Relaxed structures: HfTiSi4

Films of HfTiSi4 with (110) faces were cut to different thicknesses. Each has the bulk's composition, and bare surfaces. Indices refer to the conventional cell of the ordered crystal (F222). The in-plane lattice was held at the bulk's, and all atoms relaxed.

The (110) surface of HfTiSi4 (F222), 4.3 Å film, relaxed in PBE (GPAW):
12
Lattice="8.765 0 0 0 4.9111 0 0 0 16.5044" pbc="T T F"
Si 5.912 4.82 6.704
Si 4.997 2.354 6.773
Hf 8.391 3.743 7.046
Ti 2.575 1.335 7.212
Si 2.245 3.757 7.916
Si 8.748 1.262 7.957
Si 4.366 4.822 8.548
Si 6.627 2.327 8.588
Ti 6.958 4.749 9.292
Hf 4.008 2.341 9.459
Si 0.615 3.729 9.732
Si 1.53 1.264 9.801

The (110) surface of HfTiSi4 (F222), 8.5 Å film, relaxed in PBE (GPAW):
24
Lattice="8.765 0 0 0 4.9111 0 0 0 20.7724" pbc="T T F"
Si 4.616 1.825 6.518
Si 6.487 0.153 6.665
Hf 8.702 3.736 7.111
Ti 2.238 1.226 7.318
Si 6.563 2.478 7.941
Si 4.361 4.84 8.062
Si 8.71 1.254 8.443
Si 2.191 3.688 8.456
Hf 4.359 2.418 9.382
Ti 6.571 4.909 9.397
Si 2.181 1.031 9.944
Si 8.76 3.599 9.897
Si 6.564 2.561 10.828
Si 4.378 4.903 10.875
Hf 8.741 1.174 11.391
Ti 2.188 3.594 11.375
Si 4.327 2.337 12.33
Si 6.574 4.815 12.316
Si 8.743 3.663 12.711
Si 2.18 1.114 12.832
Ti 6.621 2.366 13.455
Hf 4.319 4.767 13.661
Si 2.104 3.439 14.108
Si 0.233 1.767 14.255
